Monoclinic TaNb3As2P2 from first principles

The starting structure is that of NbP (I4_1md), with 1/4 of the Nb replaced by Ta and 1/2 of the P replaced by As in one ordered arrangement.

The geometry is from PBEsol (420 eV cutoff) under symmetry constraints. Values from the machine-learned potential PET-OMAD-S and r2SCAN follow a separate relaxation.

Computing times, on virtual CPUs of a shared Intel Xeon (Granite Rapids) server
Method | k-points | One run
PBEsol | 10×10×5 | 2.5 min on 2 CPUs
r2SCAN | 10×10×5 | 2.4 min on 2 CPUs
HSEsol | 6×6×3 | 5 min on 2 CPUs
PET-OMAD-S | n/a | under 1 s on 1 CPU
One run is the wall time to compute the 8-atom cell from scratch, at fixed geometry with those k-points, plus any analysis of its bands, orbitals and charges, which differs between methods.

The formation energy's elemental references include orthorhombic P.

Property | Method and value
Formation energy (eV/atom) | PBEsol gives −0.904, PET-OMAD-S gives −0.899, r2SCAN gives −0.922
Volume per atom (Å³) | PBEsol gives 16.31, PET-OMAD-S gives 16.36, r2SCAN gives 16.71
Bulk modulus (GPa) | PET-OMAD-S gives 171

It has no band gap in PBEsol.

At 0 K, PBEsol finds no imaginary vibration at the zone centre.

The crystal is monoclinic, Cm (No. 8), with a = 11.916 Å, b = 3.369 Å, c = 6.778 Å, β = 106.4°. Its sites are P 2a (0.9171, 0, 0.959), 2a (0.6677, 0, 0.082); As 2a (0.6673, 0, 0.585), 2a (0.9187, 0, 0.459); Nb 2a (0.2515, 0, 0.883), 2a (0.5003, 0, 0.239), 2a (0.2473, 0, 0.365); Ta 2a (0.4996, 0, 0.762). Ta has 3 As at 2.61 to 2.62 and 3 P at 2.51 to 2.52 Å.